Cubic Tl3IrF6 from first principles

Tl3IrF6 was derived from Tl3TiF6 (Fm-3m) by replacing Ti by Ru, then replacing Ru by Ir.

Method
Structure relaxed by PBE in the program GPAW. Relaxed separately: the machine-learned potential SevenNet-l3i5.

Computing times, on virtual CPUs of a shared server
Method | k-points | One run
PBE (GPAW) | 6×6×6 | 2.6 min on 2 CPUs
SevenNet-l3i5 | n/a | under 1 s on 1 CPU
One run is the wall time to compute the 10-atom cell from scratch, at fixed geometry with those k-points, plus any analysis of its bands, orbitals and charges, which differs between methods.

A machine-learned potential finds that this structure, once disturbed, distorts and gains at least 32 meV per atom. Spin-orbit coupling is left out of the properties listed below, though the crystal holds Ir and Tl.

Structure
data_Tl3IrF6
_symmetry_space_group_name_H-M 'Fm-3m'
_symmetry_Int_Tables_number 225
_cell_length_a 9.277
_cell_length_b 9.277
_cell_length_c 9.277
_cell_angle_alpha 90
_cell_angle_beta 90
_cell_angle_gamma 90
loop_
_atom_site_label
_atom_site_fract_x
_atom_site_fract_y
_atom_site_fract_z
F1 0 0 0.2182
Ir1 0 0 0
Tl1 0 0 0.5
Tl2 0.25 0.25 0.25

Ir has 6 F at 2.02 Å.

Properties
Property | PBE | SevenNet-l3i5
Band gap (eV) | 1.22 | n/a
Formation energy (eV/atom) | −1.594 | −1.660
Volume per atom (Å³) | 19.96 | 20.24
Harmonic-mean electron mass (m_e) | 0.481 | n/a
Harmonic-mean hole mass (m_e) | 7.20 | n/a

In PBE the gap is direct; the valence edge is mainly Ir d.

Stability
At 0 K, SevenNet-l3i5 finds it unstable, with imaginary vibration at the zone centre (down to 83i cm⁻¹).